Orthorhombic Ti4Mo3Pt from first principles

Ti4Mo3Pt was derived from Ti4Mo3Ir (Pmmm) by replacing Ir by Pt.

r2SCAN: meta-GGA DFT, gave the structure
PBEsol: plane-wave DFT, relaxed for itself

Computing times, on virtual CPUs of a shared AMD EPYC server
Method | k-points | One run
r2SCAN | 13×9×5 | 80 s on 1 CPU
PBEsol | 13×9×5 | 41 s on 1 CPU
r2SCAN+rVV10 | 13×9×5 | 58 s on 1 CPU
HSE06 | 11×7×4 | 61 s on 6 CPUs
HISS | 11×7×4 | 72 s on 6 CPUs
One run is the wall time to compute the 8-atom cell from scratch, at fixed geometry with those k-points, plus any analysis of its bands, orbitals and charges, which differs between methods.

The resistivity is only the part that phonons cause in a perfect, ordered crystal, by the Boltzmann equation with harmonic phonons and no thermal expansion. In tests, half of 74 compounds measured 1.1 to 2 times r2SCAN's value, or 1.2 to 2.1 times PBEsol's, in part from their defects. A quarter measured more, carbides often several times as much, and a few about a third less than was computed. Spin-orbit coupling is left out, and can matter with Pt: in tests with Ta, W, Re, Ir and Pt, leaving it out put the resistivity 4 to 36% low. The mean over directions is the inverse of the mean conductivity, and is near a polycrystal's value.

data_Ti4Mo3Pt
_symmetry_space_group_name_H-M 'Pmmm'
_symmetry_Int_Tables_number 47
_cell_length_a 3.167
_cell_length_b 4.494
_cell_length_c 8.756
_cell_angle_alpha 90
_cell_angle_beta 90
_cell_angle_gamma 90
loop_
_atom_site_label
_atom_site_fract_x
_atom_site_fract_y
_atom_site_fract_z
Ti1 0 0 0
Ti2 0 0 0.5
Ti3 0 0.5 0.2475
Mo1 0.5 0.5 0
Mo2 0.5 0 0.2521
Pt1 0.5 0.5 0.5

Property | r2SCAN | PBEsol
Formation energy (eV/atom) | −0.364 | −0.361
Volume per atom (Å³) | 15.58 | 15.21
Resistivity from phonons at 300 K (mean over directions), in μΩ cm | 25.4 | 22.1
Bulk modulus (GPa) | n/a | 197

It has no band gap in r2SCAN, and the states at the Fermi level are mainly Ti d and Mo d. It has none in HSE06 or HISS either.

At 0 K, r2SCAN finds no imaginary vibration in a supercell of 192 atoms.